Relaxed structures: WSe2

One point defect at a time was put into WSe2: Se vacancy; W-on-Se antisite; W vacancy. The perfect cell has 24 atoms. Its lattice was held, and the atoms relaxed.

A neutral Se vacancy in WSe2 (P63/mmc), 24-atom cell, relaxed in rev-vdW-DF2 (VASP):
{"group": "P3m1", "cell": {"a": 6.605, "c": 13.095}, "sites": [["Se", "1a", 0, 0, 0.6164], ["Se", "1c", "2/3", "1/3", 0.1201], ["Se", "1c", "2/3", "1/3", 0.3778], ["Se", "3d", 0.0062, 0.5031, 0.6247], ["Se", "3d", 0.1663, 0.3326, 0.1201], ["Se", "3d", 0.1669, 0.3338, 0.3778], ["Se", "3d", 0.5003, 0.0007, 0.8789], ["W", "1a", 0, 0, 0.2493], ["W", "1c", "2/3", "1/3", 0.7513], ["W", "3d", 0, 0.5, 0.2488], ["W", "3d", 0.158, 0.316, 0.7507]]}

A neutral W vacancy in WSe2 (P63/mmc), 24-atom cell, spin-polarized, relaxed in rev-vdW-DF2 (VASP):
{"group": "P-6m2", "cell": {"a": 6.605, "c": 13.095}, "sites": [["Se", "2g", 0, 0, 0.1287], ["Se", "2h", "1/3", "2/3", 0.3749], ["Se", "6n", 0, 0.5, 0.129], ["Se", "6n", 0.3291, 0.1645, 0.3723], ["W", "1c", "1/3", "2/3", 0], ["W", "3j", 0.3335, 0.1667, 0], ["W", "3k", 0.5049, 0.0099, 0.5]]}
